Computed properties of RuCo4Cu3 (Pmmm)

This crystal was modelled from RuCo4Ni3 (Pmmm; itself made from Ni by substitution) by replacing Ni by Cu.

Method
VASP relaxed the cell in PBEsol, with PBE PAW potentials (Co, Cu, Ru_pv), a 500 eV cutoff, Gaussian smearing of 0.1 eV. That geometry also served for r2SCAN (VASP). A copy was also relaxed with the machine-learned potential MACE-MPA-0.

Computing times, on virtual CPUs of a shared Intel Xeon server
Method | k-points | One run
PBEsol (VASP) | 11×11×6 | not given
r2SCAN (VASP) | 11×11×6 | not given
MACE-MPA-0 | n/a | under 1 s on 1 CPU
PBEsol+DMFT (w2dynamics) | 10×10×6 | 18 min on 16 CPUs
One run is the wall time to compute the 8-atom cell from scratch, at fixed geometry with those k-points, plus any analysis of its bands, orbitals and charges, which differs between methods. DMFT's k-points and times are for primitive cells, which can have fewer atoms, and one run covers its bands and all the iterations of its loop.

The density of states is a broadened average over interpolated bands, and can be 20% or more from the value at the Fermi level itself. The spins were started parallel, and another order may lie lower.

Properties
Property | PBEsol | MACE-MPA-0 | r2SCAN
Formation energy (eV/atom) | 0.226 | 0.214 | n/a
Spin moment per atom (μB) | 0.95 | n/a | 1.15
Volume per atom (Å³) | 11.22 | 11.72 | n/a
Bulk modulus (GPa) | n/a | 179 | n/a
Density of states at E_F (states/eV per atom) | 1.22 | n/a | 0.56

It has no band gap in PBEsol, and the states at the Fermi level are mainly Co d. Dynamical mean-field theory (PBEsol+DMFT in w2dynamics; U = 7.3 eV and J = 0.88 eV on Co d; U = 9.4 eV and J = 0.98 eV on Cu d; U = 4.7 eV and J = 0.62 eV on Ru d) describes the paramagnet at 600 K. Such results depend on U and J. The paramagnet is a metal whose quasiparticles are damped, so its mass enhancement is rough. It has a mass enhancement of 2.5 and unscreened d moments of up to 1.0 μB.

Stability
At 0 K, MACE-MPA-0 finds no imaginary vibration in a supercell of 32 atoms. In PBEsol it is unstable against its elements.

Structure
data_RuCo4Cu3
_symmetry_space_group_name_H-M 'Pmmm'
_symmetry_Int_Tables_number 47
_cell_length_a 3.525
_cell_length_b 3.631
_cell_length_c 7.013
_cell_angle_alpha 90
_cell_angle_beta 90
_cell_angle_gamma 90
loop_
_atom_site_label
_atom_site_fract_x
_atom_site_fract_y
_atom_site_fract_z
Co1 0.5 0.5 0
Co2 0 0.5 0.2454
Co3 0.5 0.5 0.5
Cu1 0 0 0
Cu2 0.5 0 0.2428
Ru1 0 0 0.5